Relaxed structures: Cs2KRbTe2

In Cs2KRbTe2, every Te atom was replaced by S or Se. Each began in the structure of Cs2KRbTe2, and the atoms and the lattice relaxed within its symmetry.

Cs2KRbTe2 (P-4m2), relaxed in PBEsol+D3(BJ) (GPAW):
{"group": "P-4m2", "cell": {"a": 5.931, "c": 8.385}, "sites": [["Cs", "1a", 0, 0, 0], ["Cs", "1c", 0.5, 0.5, 0.5], ["K", "1d", 0, 0, 0.5], ["Rb", "1b", 0.5, 0.5, 0], ["Te", "2g", 0, 0.5, 0.7453]]}

Cs2KRbTe2 (P-4m2), relaxed in r2SCAN+rVV10 (our DFT code):
{"group": "P-4m2", "cell": {"a": 6.097, "c": 8.62}, "sites": [["Cs", "1a", 0, 0, 0], ["Cs", "1c", 0.5, 0.5, 0.5], ["K", "1d", 0, 0, 0.5], ["Rb", "1b", 0.5, 0.5, 0], ["Te", "2g", 0, 0.5, 0.7454]]}

Cs2KRbTe2 (P-4m2), relaxed in HSE06 (VASP):
{"group": "P-4m2", "cell": {"a": 6.154, "c": 8.706}, "sites": [["Cs", "1a", 0, 0, 0], ["Cs", "1c", 0.5, 0.5, 0.5], ["K", "1d", 0, 0, 0.5], ["Rb", "1b", 0.5, 0.5, 0], ["Te", "2g", 0, 0.5, 0.7456]]}

Cs2KRbTe2 (P-4m2), relaxed in HSE03+SOC (our DFT code):
{"group": "P-4m2", "cell": {"a": 6.157, "c": 8.705}, "sites": [["Cs", "1a", 0, 0, 0], ["Cs", "1c", 0.5, 0.5, 0.5], ["K", "1d", 0, 0, 0.5], ["Rb", "1b", 0.5, 0.5, 0], ["Te", "2g", 0, 0.5, 0.7456]]}

Cs2KRbS2 (P-4m2), relaxed in PBEsol+D3(BJ) (GPAW):
{"group": "P-4m2", "cell": {"a": 5.413, "c": 7.652}, "sites": [["Cs", "1a", 0, 0, 0], ["Cs", "1c", 0.5, 0.5, 0.5], ["K", "1d", 0, 0, 0.5], ["Rb", "1b", 0.5, 0.5, 0], ["S", "2g", 0, 0.5, 0.7454]]}

Cs2KRbS2 (P-4m2), relaxed in r2SCAN+rVV10 (our DFT code):
{"group": "P-4m2", "cell": {"a": 5.547, "c": 7.842}, "sites": [["Cs", "1a", 0, 0, 0], ["Cs", "1c", 0.5, 0.5, 0.5], ["K", "1d", 0, 0, 0.5], ["Rb", "1b", 0.5, 0.5, 0], ["S", "2g", 0, 0.5, 0.7453]]}

Cs2KRbS2 (P-4m2), relaxed in HSE03+SOC (our DFT code):
{"group": "P-4m2", "cell": {"a": 5.603, "c": 7.923}, "sites": [["Cs", "1a", 0, 0, 0], ["Cs", "1c", 0.5, 0.5, 0.5], ["K", "1d", 0, 0, 0.5], ["Rb", "1b", 0.5, 0.5, 0], ["S", "2g", 0, 0.5, 0.7456]]}

Cs2KRbSe2 (P-4m2), relaxed in PBEsol (our DFT code):
{"group": "P-4m2", "cell": {"a": 5.709, "c": 8.072}, "sites": [["Cs", "1a", 0, 0, 0], ["Cs", "1c", 0.5, 0.5, 0.5], ["K", "1d", 0, 0, 0.5], ["Rb", "1b", 0.5, 0.5, 0], ["Se", "2g", 0, 0.5, 0.7457]]}

Cs2KRbSe2 (P-4m2), relaxed in PBEsol+D3(BJ) (GPAW):
{"group": "P-4m2", "cell": {"a": 5.601, "c": 7.918}, "sites": [["Cs", "1a", 0, 0, 0], ["Cs", "1c", 0.5, 0.5, 0.5], ["K", "1d", 0, 0, 0.5], ["Rb", "1b", 0.5, 0.5, 0], ["Se", "2g", 0, 0.5, 0.7454]]}

Cs2KRbSe2 (P-4m2), relaxed in r2SCAN+rVV10 (our DFT code):
{"group": "P-4m2", "cell": {"a": 5.742, "c": 8.118}, "sites": [["Cs", "1a", 0, 0, 0], ["Cs", "1c", 0.5, 0.5, 0.5], ["K", "1d", 0, 0, 0.5], ["Rb", "1b", 0.5, 0.5, 0], ["Se", "2g", 0, 0.5, 0.7453]]}

Cs2KRbSe2 (P-4m2), relaxed in HSE03+SOC (our DFT code):
{"group": "P-4m2", "cell": {"a": 5.805, "c": 8.209}, "sites": [["Cs", "1a", 0, 0, 0], ["Cs", "1c", 0.5, 0.5, 0.5], ["K", "1d", 0, 0, 0.5], ["Rb", "1b", 0.5, 0.5, 0], ["Se", "2g", 0, 0.5, 0.7456]]}

Cs2KRbSe2 (P-4m2), held on the lattice of Cs2KRbTe2, relaxed in r2SCAN (our DFT code):
{"group": "P-4m2", "cell": {"a": 6.157, "c": 8.706}, "sites": [["Cs", "1a", 0, 0, 0], ["Cs", "1c", 0.5, 0.5, 0.5], ["K", "1d", 0, 0, 0.5], ["Rb", "1b", 0.5, 0.5, 0], ["Se", "2g", 0, 0.5, 0.7463]]}

Cs2KRbSe2 (P-4m2), held on the lattice of Cs2KRbTe2, relaxed in PBEsol (our DFT code):
{"group": "P-4m2", "cell": {"a": 6.054, "c": 8.56}, "sites": [["Cs", "1a", 0, 0, 0], ["Cs", "1c", 0.5, 0.5, 0.5], ["K", "1d", 0, 0, 0.5], ["Rb", "1b", 0.5, 0.5, 0], ["Se", "2g", 0, 0.5, 0.7466]]}

Cs2KRbSe2 (P-4m2), held on the lattice of Cs2KRbTe2, relaxed in PBEsol+D3(BJ) (GPAW):
{"group": "P-4m2", "cell": {"a": 5.931, "c": 8.385}, "sites": [["Cs", "1a", 0, 0, 0], ["Cs", "1c", 0.5, 0.5, 0.5], ["K", "1d", 0, 0, 0.5], ["Rb", "1b", 0.5, 0.5, 0], ["Se", "2g", 0, 0.5, 0.7461]]}

Cs2KRbSe2 (P-4m2), held on the lattice of Cs2KRbTe2, relaxed in r2SCAN+rVV10 (our DFT code):
{"group": "P-4m2", "cell": {"a": 6.097, "c": 8.62}, "sites": [["Cs", "1a", 0, 0, 0], ["Cs", "1c", 0.5, 0.5, 0.5], ["K", "1d", 0, 0, 0.5], ["Rb", "1b", 0.5, 0.5, 0], ["Se", "2g", 0, 0.5, 0.7462]]}

Cs2KRbSe2 (P-4m2), held on the lattice of Cs2KRbTe2, relaxed in HSE06 (VASP):
{"group": "P-4m2", "cell": {"a": 6.155, "c": 8.705}, "sites": [["Cs", "1a", 0, 0, 0], ["Cs", "1c", 0.5, 0.5, 0.5], ["K", "1d", 0, 0, 0.5], ["Rb", "1b", 0.5, 0.5, 0], ["Se", "2g", 0, 0.5, 0.7464]]}

Cs2KRbSe2 (P-4m2), held on the lattice of Cs2KRbTe2, relaxed in HSE03+SOC (our DFT code):
{"group": "P-4m2", "cell": {"a": 6.157, "c": 8.706}, "sites": [["Cs", "1a", 0, 0, 0], ["Cs", "1c", 0.5, 0.5, 0.5], ["K", "1d", 0, 0, 0.5], ["Rb", "1b", 0.5, 0.5, 0], ["Se", "2g", 0, 0.5, 0.7464]]}
